Relaxed structures: IrNi3Ge2

In IrNi3Ge2, one Ge atom in 8 (next to 4 Ir and 5 Ni) was replaced by Al, Si or Ga. All runs used one cell of 24 atoms, in which the atoms and the lattice relaxed.

IrNi3Ge2 (Pmc21), relaxed in r2SCAN:
{"group": "Pmc2_1", "cell": {"a": 3.781, "b": 7.212, "c": 5.451}, "sites": [["Ge", "2a", 0, 0.3582, 0.8139], ["Ge", "2b", 0.5, 0.1287, 0.2763], ["Ir", "2b", 0.5, 0.444, 0.0848], ["Ni", "2a", 0, 0.0487, 0.9987], ["Ni", "2a", 0, 0.309, 0.3904], ["Ni", "2b", 0.5, 0.1839, 0.6994]]}

IrNi3Ge2 (Pmc21), relaxed in PBEsol:
{"group": "Pmc2_1", "cell": {"a": 3.796, "b": 7.225, "c": 5.358}, "sites": [["Ge", "2a", 0, 0.3537, 0.8187], ["Ge", "2b", 0.5, 0.1317, 0.2708], ["Ir", "2b", 0.5, 0.4492, 0.0833], ["Ni", "2a", 0, 0.0429, 0.0008], ["Ni", "2a", 0, 0.3107, 0.3856], ["Ni", "2b", 0.5, 0.1824, 0.7042]]}

IrNi3Ge2 (Pmc21), relaxed in r2SCAN+rVV10:
{"group": "Pmc2_1", "cell": {"a": 3.773, "b": 7.194, "c": 5.42}, "sites": [["Ge", "2a", 0, 0.3575, 0.8147], ["Ge", "2b", 0.5, 0.1289, 0.2753], ["Ir", "2b", 0.5, 0.445, 0.0848], ["Ni", "2a", 0, 0.0479, 0.999], ["Ni", "2a", 0, 0.309, 0.3895], ["Ni", "2b", 0.5, 0.1838, 0.7001]]}

IrNi3Ge2 (Pmc21), relaxed in HSE06:
{"group": "Pmc2_1", "cell": {"a": 3.756, "b": 7.173, "c": 5.477}, "sites": [["Ge", "2a", 0, 0.363, 0.8096], ["Ge", "2b", 0.5, 0.1261, 0.2794], ["Ir", "2b", 0.5, 0.4409, 0.0864], ["Ni", "2a", 0, 0.0572, 0.9987], ["Ni", "2a", 0, 0.307, 0.3919], ["Ni", "2b", 0.5, 0.1858, 0.6974]]}

Al substituting for Ge (next to 4 Ir and 5 Ni) in IrNi3Ge2 (Pmc21), 1 in 8, relaxed in r2SCAN:
24
Lattice="-3.7952 0.0041 -5.384 3.7952 0.0041 -5.384 0 -7.2399 0.0056" pbc="T T T"
Ni 0 -2.214 -10.152
Al 0 -4.636 -9.827
Ni 0 -0.283 -8.099
Ni 0 -4.996 -7.481
Ge 0 -2.559 -7.134
Ge -1.897 -6.274 -6.823
Ge 1.897 -6.274 -6.823
Ni -1.89 -1.313 -6.481
Ni 1.89 -1.313 -6.481
Ir -1.86 -3.976 -5.836
Ir 1.86 -3.976 -5.836
Ni 0 -6.92 -5.371
Ni 0 -2.251 -4.797
Ge 0 -4.678 -4.367
Ge -1.886 -0.949 -4.156
Ge 1.886 -0.949 -4.156
Ni -1.894 -5.92 -3.767
Ni 1.894 -5.92 -3.767
Ir -1.898 -3.252 -3.156
Ir 1.898 -3.252 -3.156
Ni 0 -0.343 -2.675
Ni 0 -4.997 -2.031
Ge 0 -2.594 -1.678
Ni 0 -6.942 -0.001

Al substituting for Ge (next to 4 Ir and 5 Ni) in IrNi3Ge2 (Pmc21), 1 in 8, relaxed in PBEsol:
24
Lattice="-3.8068 0.0042 -5.3126 3.8068 0.0042 -5.3126 0 -7.2403 0.0056" pbc="T T T"
Ni 0 -2.235 -9.999
Al 0 -4.672 -9.719
Ni 0 -0.255 -8.002
Ni 0 -4.987 -7.358
Ge 0 -2.535 -7.049
Ge -1.904 -6.253 -6.709
Ge 1.904 -6.253 -6.709
Ni -1.897 -1.303 -6.421
Ni 1.897 -1.303 -6.421
Ir -1.863 -3.945 -5.749
Ir 1.863 -3.945 -5.749
Ni 0 -6.953 -5.316
Ni 0 -2.257 -4.701
Ge 0 -4.705 -4.325
Ge -1.897 -0.967 -4.08
Ge 1.897 -0.967 -4.08
Ni -1.897 -5.931 -3.738
Ni 1.897 -5.931 -3.738
Ir -1.906 -3.281 -3.104
Ir 1.906 -3.281 -3.104
Ni 0 -0.303 -2.658
Ni 0 -4.98 -1.978
Ge 0 -2.562 -1.682
Ni 0 -6.983 -0.018

Al substituting for Ge (next to 4 Ir and 5 Ni) in IrNi3Ge2 (Pmc21), 1 in 8, relaxed in r2SCAN+rVV10:
24
Lattice="-3.7856 0.0044 -5.3564 3.7856 0.0044 -5.3564 0 -7.2221 0.0059" pbc="T T T"
Ni 0 -2.213 -10.098
Al 0 -4.632 -9.785
Ni 0 -0.278 -8.057
Ni 0 -4.981 -7.442
Ge 0 -2.546 -7.098
Ge -1.892 -6.256 -6.783
Ge 1.892 -6.256 -6.783
Ni -1.886 -1.308 -6.452
Ni 1.886 -1.308 -6.452
Ir -1.852 -3.96 -5.805
Ir 1.852 -3.96 -5.805
Ni 0 -6.909 -5.346
Ni 0 -2.246 -4.764
Ge 0 -4.674 -4.345
Ge -1.883 -0.948 -4.13
Ge 1.883 -0.948 -4.13
Ni -1.89 -5.907 -3.751
Ni 1.89 -5.907 -3.751
Ir -1.894 -3.25 -3.139
Ir 1.894 -3.25 -3.139
Ni 0 -0.333 -2.664
Ni 0 -4.981 -2.014
Ge 0 -2.58 -1.676
Ni 0 -6.933 -0.003

Al substituting for Ge (next to 4 Ir and 5 Ni) in IrNi3Ge2 (Pmc21), 1 in 8, relaxed in HSE06:
24
Lattice="-3.77 0.0066 -5.4116 3.77 0.0066 -5.4116 0 -7.2025 0.0089" pbc="T T T"
Ni 0 -6.841 -10.811
Ni 0 -2.195 -10.221
Al 0 -4.582 -9.853
Ni 0 -0.346 -8.121
Ni 0 -4.977 -7.53
Ge 0 -2.575 -7.145
Ge -1.887 -6.255 -6.876
Ge 1.887 -6.255 -6.876
Ni -1.879 -1.316 -6.496
Ni 1.879 -1.316 -6.496
Ir -1.848 -3.973 -5.875
Ir 1.848 -3.973 -5.875
Ni 0 -6.821 -5.393
Ni 0 -2.223 -4.827
Ge 0 -4.62 -4.373
Ge -1.877 -0.923 -4.192
Ge 1.877 -0.923 -4.192
Ni -1.882 -5.872 -3.771
Ni 1.882 -5.872 -3.771
Ir -1.885 -3.21 -3.181
Ir 1.885 -3.21 -3.181
Ni 0 -0.399 -2.687
Ni 0 -4.98 -2.061
Ge 0 -2.608 -1.674

Si substituting for Ge (next to 4 Ir and 5 Ni) in IrNi3Ge2 (Pmc21), 1 in 8, relaxed in r2SCAN:
24
Lattice="-3.7562 -0.008 -5.4679 3.7562 -0.008 -5.4679 0 -7.1767 -0.0106" pbc="T T T"
Ni 0 -6.746 -10.92
Ni 0 -2.235 -10.351
Si 0 -4.555 -9.887
Ni 0 -0.379 -8.184
Ni 0 -4.971 -7.64
Ge 0 -2.602 -7.156
Ge -1.879 -6.28 -7.007
Ge 1.879 -6.28 -7.007
Ni -1.882 -1.346 -6.551
Ni 1.882 -1.346 -6.551
Ir -1.926 -4.033 -5.915
Ir 1.926 -4.033 -5.915
Ni 0 -6.83 -5.461
Ni 0 -2.236 -4.863
Ge 0 -4.62 -4.466
Ge -1.887 -0.914 -4.255
Ge 1.887 -0.914 -4.255
Ni -1.924 -5.838 -3.839
Ni 1.924 -5.838 -3.839
Ir -1.907 -3.198 -3.21
Ir 1.907 -3.198 -3.21
Ni 0 -0.373 -2.736
Ni 0 -4.967 -2.17
Ge 0 -2.59 -1.73

Si substituting for Ge (next to 4 Ir and 5 Ni) in IrNi3Ge2 (Pmc21), 1 in 8, relaxed in PBEsol:
24
Lattice="-3.7747 -0.0078 -5.3613 3.7747 -0.0078 -5.3613 0 -7.2043 -0.0101" pbc="T T T"
Ni 0 -6.839 -10.719
Ni 0 -2.256 -10.124
Si 0 -4.609 -9.733
Ni 0 -0.329 -8.032
Ni 0 -4.976 -7.468
Ge 0 -2.57 -7.047
Ge -1.887 -6.277 -6.836
Ge 1.887 -6.277 -6.836
Ni -1.893 -1.336 -6.449
Ni 1.893 -1.336 -6.449
Ir -1.927 -4.003 -5.798
Ir 1.927 -4.003 -5.798
Ni 0 -6.906 -5.363
Ni 0 -2.26 -4.74
Ge 0 -4.676 -4.406
Ge -1.894 -0.944 -4.135
Ge 1.894 -0.944 -4.135
Ni -1.935 -5.874 -3.792
Ni 1.935 -5.874 -3.792
Ir -1.914 -3.251 -3.139
Ir 1.914 -3.251 -3.139
Ni 0 -0.321 -2.688
Ni 0 -4.972 -2.097
Ge 0 -2.563 -1.727

Si substituting for Ge (next to 4 Ir and 5 Ni) in IrNi3Ge2 (Pmc21), 1 in 8, relaxed in r2SCAN+rVV10:
24
Lattice="-3.7501 -0.0077 -5.4324 3.7501 -0.0077 -5.4324 0 -7.1649 -0.0102" pbc="T T T"
Ni 0 -6.749 -10.851
Ni 0 -2.232 -10.279
Si 0 -4.555 -9.83
Ni 0 -0.369 -8.132
Ni 0 -4.962 -7.585
Ge 0 -2.589 -7.116
Ge -1.876 -6.266 -6.954
Ge 1.876 -6.266 -6.954
Ni -1.879 -1.341 -6.512
Ni 1.879 -1.341 -6.512
Ir -1.92 -4.016 -5.879
Ir 1.92 -4.016 -5.879
Ni 0 -6.828 -5.427
Ni 0 -2.233 -4.826
Ge 0 -4.619 -4.442
Ge -1.883 -0.916 -4.219
Ge 1.883 -0.916 -4.219
Ni -1.92 -5.83 -3.818
Ni 1.92 -5.83 -3.818
Ir -1.903 -3.201 -3.19
Ir 1.903 -3.201 -3.19
Ni 0 -0.363 -2.718
Ni 0 -4.958 -2.15
Ge 0 -2.578 -1.725

Si substituting for Ge (next to 4 Ir and 5 Ni) in IrNi3Ge2 (Pmc21), 1 in 8, relaxed in HSE06:
24
Lattice="-3.7312 -0.0049 -5.4951 3.7312 -0.0049 -5.4951 0 -7.139 -0.0067" pbc="T T T"
Ni 0 -6.649 -10.977
Ni 0 -2.209 -10.408
Si 0 -4.502 -9.911
Ni 0 -0.437 -8.226
Ni 0 -4.952 -7.685
Ge 0 -2.621 -7.164
Ge -1.867 -6.26 -7.055
Ge 1.867 -6.26 -7.055
Ni -1.868 -1.348 -6.572
Ni 1.868 -1.348 -6.572
Ir -1.917 -4.03 -5.947
Ir 1.917 -4.03 -5.947
Ni 0 -6.728 -5.488
Ni 0 -2.204 -4.894
Ge 0 -4.555 -4.464
Ge -1.875 -0.888 -4.291
Ge 1.875 -0.888 -4.291
Ni -1.908 -5.792 -3.844
Ni 1.908 -5.792 -3.844
Ir -1.896 -3.155 -3.231
Ir 1.896 -3.155 -3.231
Ni 0 -0.429 -2.748
Ni 0 -4.953 -2.191
Ge 0 -2.607 -1.715

Ga substituting for Ge (next to 4 Ir and 5 Ni) in IrNi3Ge2 (Pmc21), 1 in 8, relaxed in r2SCAN:
24
Lattice="-3.7908 0.0062 -5.4087 3.7908 0.0062 -5.4087 0 -7.2324 0.0084" pbc="T T T"
Ni 0 -2.221 -10.206
Ga 0 -4.657 -9.841
Ni 0 -0.305 -8.124
Ni 0 -4.994 -7.495
Ge 0 -2.571 -7.145
Ge -1.899 -6.266 -6.862
Ge 1.899 -6.266 -6.862
Ni -1.889 -1.307 -6.504
Ni 1.889 -1.307 -6.504
Ir -1.867 -3.973 -5.867
Ir 1.867 -3.973 -5.867
Ni 0 -6.901 -5.398
Ni 0 -2.236 -4.817
Ge 0 -4.657 -4.398
Ge -1.891 -0.942 -4.182
Ge 1.891 -0.942 -4.182
Ni -1.88 -5.914 -3.776
Ni 1.88 -5.914 -3.776
Ir -1.888 -3.231 -3.165
Ir 1.888 -3.231 -3.165
Ni 0 -0.334 -2.69
Ni 0 -4.984 -2.07
Ge 0 -2.581 -1.691
Ni 0 -6.938 0.001

Ga substituting for Ge (next to 4 Ir and 5 Ni) in IrNi3Ge2 (Pmc21), 1 in 8, relaxed in PBEsol:
24
Lattice="-3.8032 0.005 -5.3317 3.8032 0.005 -5.3317 0 -7.2346 0.0066" pbc="T T T"
Ni 0 -2.241 -10.039
Ga 0 -4.692 -9.72
Ni 0 -0.275 -8.021
Ni 0 -4.986 -7.365
Ge 0 -2.548 -7.058
Ge -1.905 -6.25 -6.742
Ge 1.905 -6.25 -6.742
Ni -1.895 -1.299 -6.438
Ni 1.895 -1.299 -6.438
Ir -1.874 -3.945 -5.774
Ir 1.874 -3.945 -5.774
Ni 0 -6.938 -5.338
Ni 0 -2.246 -4.72
Ge 0 -4.687 -4.356
Ge -1.9 -0.963 -4.101
Ge 1.9 -0.963 -4.101
Ni -1.885 -5.926 -3.746
Ni 1.885 -5.926 -3.746
Ir -1.896 -3.264 -3.111
Ir 1.896 -3.264 -3.111
Ni 0 -0.296 -2.67
Ni 0 -4.972 -2.017
Ge 0 -2.552 -1.691
Ni 0 -6.975 -0.016

Ga substituting for Ge (next to 4 Ir and 5 Ni) in IrNi3Ge2 (Pmc21), 1 in 8, relaxed in r2SCAN+rVV10:
24
Lattice="-3.782 0.0064 -5.3795 3.782 0.0064 -5.3795 0 -7.2147 0.0087" pbc="T T T"
Ni 0 -2.219 -10.146
Ga 0 -4.653 -9.792
Ni 0 -0.297 -8.081
Ni 0 -4.978 -7.451
Ge 0 -2.557 -7.11
Ge -1.894 -6.249 -6.82
Ge 1.894 -6.249 -6.82
Ni -1.884 -1.302 -6.473
Ni 1.884 -1.302 -6.473
Ir -1.863 -3.957 -5.834
Ir 1.863 -3.957 -5.834
Ni 0 -6.891 -5.37
Ni 0 -2.232 -4.786
Ge 0 -4.652 -4.378
Ge -1.887 -0.942 -4.155
Ge 1.887 -0.942 -4.155
Ni -1.876 -5.9 -3.759
Ni 1.876 -5.9 -3.759
Ir -1.884 -3.23 -3.147
Ir 1.884 -3.23 -3.147
Ni 0 -0.326 -2.678
Ni 0 -4.97 -2.054
Ge 0 -2.567 -1.686
Ni 0 -6.928 -0.001

Ga substituting for Ge (next to 4 Ir and 5 Ni) in IrNi3Ge2 (Pmc21), 1 in 8, relaxed in HSE06:
24
Lattice="-3.77 0.0094 -5.4299 3.77 0.0094 -5.4299 0 -7.1998 0.0127" pbc="T T T"
Ni 0 -2.193 -10.256
Ga 0 -4.602 -9.864
Ni 0 -0.36 -8.146
Ni 0 -4.979 -7.532
Ge 0 -2.583 -7.155
Ge -1.889 -6.251 -6.901
Ge 1.889 -6.251 -6.901
Ni -1.879 -1.309 -6.514
Ni 1.879 -1.309 -6.514
Ir -1.852 -3.968 -5.901
Ir 1.852 -3.968 -5.901
Ni 0 -6.809 -5.412
Ni 0 -2.21 -4.844
Ge 0 -4.601 -4.395
Ge -1.88 -0.919 -4.211
Ge 1.88 -0.919 -4.211
Ni -1.866 -5.871 -3.774
Ni 1.866 -5.871 -3.774
Ir -1.876 -3.192 -3.186
Ir 1.876 -3.192 -3.186
Ni 0 -0.39 -2.698
Ni 0 -4.974 -2.085
Ge 0 -2.599 -1.679
Ni 0 -6.86 0.01
